Relaxed structures: PbCdSe2

In PbCdSe2, every Pb atom was replaced by Mg or Sn. Each began in the structure of PbCdSe2, and the atoms and the lattice relaxed within its symmetry.

PbCdSe2 (R-3m), relaxed in LDA (GPAW):
{"group": "R-3m", "cell": {"a": 4.105, "c": 20.018}, "sites": [["Cd", "3a", 0, 0, 0], ["Pb", "3b", 0, 0, 0.5], ["Se", "6c", 0, 0, 0.2589]]}

PbCdSe2 (R-3m), relaxed in revPBE (SIESTA):
{"group": "R-3m", "cell": {"a": 4.288, "c": 20.883}, "sites": [["Cd", "3a", 0, 0, 0], ["Pb", "3b", 0, 0, 0.5], ["Se", "6c", 0, 0, 0.2584]]}

MgCdSe2 (R-3m), relaxed in LDA (GPAW):
{"group": "R-3m", "cell": {"a": 3.884, "c": 18.96}, "sites": [["Cd", "3a", 0, 0, 0], ["Mg", "3b", 0, 0, 0.5], ["Se", "6c", 0, 0, 0.2474]]}

MgCdSe2 (R-3m), relaxed in revPBE (SIESTA):
{"group": "R-3m", "cell": {"a": 4.037, "c": 19.748}, "sites": [["Cd", "3a", 0, 0, 0], ["Mg", "3b", 0, 0, 0.5], ["Se", "6c", 0, 0, 0.2467]]}

SnCdSe2 (R-3m), relaxed in PBEsol (VASP):
{"group": "R-3m", "cell": {"a": 4.126, "c": 19.853}, "sites": [["Cd", "3a", 0, 0, 0], ["Se", "6c", 0, 0, 0.2555], ["Sn", "3b", 0, 0, 0.5]]}

SnCdSe2 (R-3m), relaxed in LDA (GPAW):
{"group": "R-3m", "cell": {"a": 4.075, "c": 19.642}, "sites": [["Cd", "3a", 0, 0, 0], ["Se", "6c", 0, 0, 0.2559], ["Sn", "3b", 0, 0, 0.5]]}

SnCdSe2 (R-3m), relaxed in revPBE (SIESTA):
{"group": "R-3m", "cell": {"a": 4.255, "c": 20.535}, "sites": [["Cd", "3a", 0, 0, 0], ["Se", "6c", 0, 0, 0.2558], ["Sn", "3b", 0, 0, 0.5]]}

SnCdSe2 (R-3m), held on the lattice of PbCdSe2, relaxed in PBEsol (VASP):
{"group": "R-3m", "cell": {"a": 4.156, "c": 20.257}, "sites": [["Cd", "3a", 0, 0, 0], ["Se", "6c", 0, 0, 0.2556], ["Sn", "3b", 0, 0, 0.5]]}

SnCdSe2 (R-3m), held on the lattice of PbCdSe2, relaxed in LDA (GPAW):
{"group": "R-3m", "cell": {"a": 4.105, "c": 20.018}, "sites": [["Cd", "3a", 0, 0, 0], ["Se", "6c", 0, 0, 0.256], ["Sn", "3b", 0, 0, 0.5]]}

SnCdSe2 (R-3m), held on the lattice of PbCdSe2, relaxed in revPBE (SIESTA):
{"group": "R-3m", "cell": {"a": 4.288, "c": 20.883}, "sites": [["Cd", "3a", 0, 0, 0], ["Se", "6c", 0, 0, 0.2558], ["Sn", "3b", 0, 0, 0.5]]}
